Monoclinic Hf3O5 from first principles

Hf3O5 was derived from Ti3O5 (C2/c) by replacing Ti by Hf.

VASP relaxed the cell in r2SCAN, with PBE PAW potentials (O, Hf_pv), a 520 eV cutoff, Gaussian smearing of 0.1 eV. A copy was also relaxed with PBEsol (VASP) and the machine-learned potential MACE-MPA-0.

Computing times, on virtual CPUs of a shared Intel Xeon server
Method | k-points | One run
r2SCAN (VASP) | 7×7×5 | not given
r2SCAN (GPAW) | 7×7×5 | 18 min on 8 CPUs
PBEsol (VASP) | 7×7×5 | not given
r2SCAN-L (VASP) | 7×7×5 | not given
HSE06 (VASP) | 6×6×6 | not given
MACE-MPA-0 | n/a | 1.4 s on 1 CPU
One run is the wall time to compute the 16-atom cell from scratch, at fixed geometry with those k-points, plus any analysis of its bands, orbitals and charges, which differs between methods. HSE06 (VASP) takes its exact exchange from every second k-point along each axis.

A machine-learned potential finds that this structure, once disturbed, distorts and gains at least 81 meV per atom. The density of states is a broadened average over interpolated bands, and can be 20% or more from the value at the Fermi level itself. A review of the runs doubts the density of states, as the average over energy may be far from the value at the Fermi level itself, and can even change the other way.

Formation energy (eV/atom): r2SCAN gives −3.398, PBEsol gives −3.206, MACE-MPA-0 gives −3.279
Volume per atom (Å³): r2SCAN gives 12.66, PBEsol gives 12.50, MACE-MPA-0 gives 12.76
Density of states within 0.4 eV of E_F (states/eV per atom): r2SCAN gives 0.21, PBEsol gives 0.34

It has no band gap in r2SCAN, and the states at the Fermi level are mainly Hf d.

At 0 K, MACE-MPA-0 finds it unstable, with imaginary vibration at the zone centre (down to 132i cm⁻¹).

The crystal is monoclinic (C2/c). Its primitive cell in POSCAR format:
Hf3O5
1.0
5.3949 -2.6403 -0.0996
5.3949 2.6403 -0.0996
-3.0051 0 7.1683
O Hf
10 6
Direct
0.8275 0.1725 0.25
0.1725 0.8275 0.75
0.7132 0.4401 0.9301
0.2868 0.5599 0.0699
0.5599 0.2868 0.5699
0.4401 0.7132 0.4301
0.9974 0.3741 0.6444
0.0026 0.6259 0.3556
0.6259 0.0026 0.8556
0.3741 0.9974 0.1444
0 0 0
0 0 0.5
0.6693 0.5899 0.2167
0.3307 0.4101 0.7833
0.4101 0.3307 0.2833
0.5899 0.6693 0.7167